Computed properties of IrPt2B2 (C2/m)

The starting structure is a calculated one from the Alexandria database (agm005817936).

We optimised the atoms and lattice with plane-wave r2SCAN in VASP, keeping the symmetry. For comparison we relaxed it with PBEsol (Quantum ESPRESSO) and the machine-learned potential PET-OMat-S.

Computing times, on virtual CPUs of a shared Intel Xeon server
Method | k-points | One run
r2SCAN (VASP) | 9×9×6 | not given
r2SCAN (GPAW) | 9×9×6 | 12 min on 8 CPUs
PBEsol (Quantum ESPRESSO) | 9×9×6 | not given
SCAN+rVV10 (VASP) | 9×9×6 | not given
HSE06 (VASP) | 8×8×6 | not given
PET-OMat-S | n/a | under 1 s on 1 CPU
One run is the wall time to compute the 10-atom cell from scratch, at fixed geometry with those k-points, plus any analysis of its bands, orbitals and charges, which differs between methods. HSE06 (VASP) takes its exact exchange from every second k-point along each axis.

The density of states is a broadened average over interpolated bands, and can be 20% or more from the value at the Fermi level itself.

The crystal is monoclinic (C2/m). Its primitive cell in POSCAR format:
IrPt2B2
1.0
6.2553 -1.7844 0.0167
6.2553 1.7844 0.0167
-1.2468 0 5.4706
B Ir Pt
4 2 4
Direct
0.2545 0.2545 0.58
0.7455 0.7455 0.42
0.3831 0.3831 0.0811
0.6169 0.6169 0.9189
0.226 0.226 0.1938
0.774 0.774 0.8062
0.097 0.097 0.7005
0.903 0.903 0.2995
0.4348 0.4348 0.7523
0.5652 0.5652 0.2477

Property | r2SCAN | PBEsol | PET-OMat-S
Formation energy (eV/atom) | −0.196 | −0.189 | −0.180
Volume per atom (Å³) | 12.22 | 11.89 | 12.37
Density of states at E_F (states/eV per atom) | 0.29 | 0.32 | n/a

It has no band gap in r2SCAN, and the states at the Fermi level are mainly Pt d and Ir d. It has none in HSE06 either.

At 0 K, PET-OMat-S finds it unstable against strain.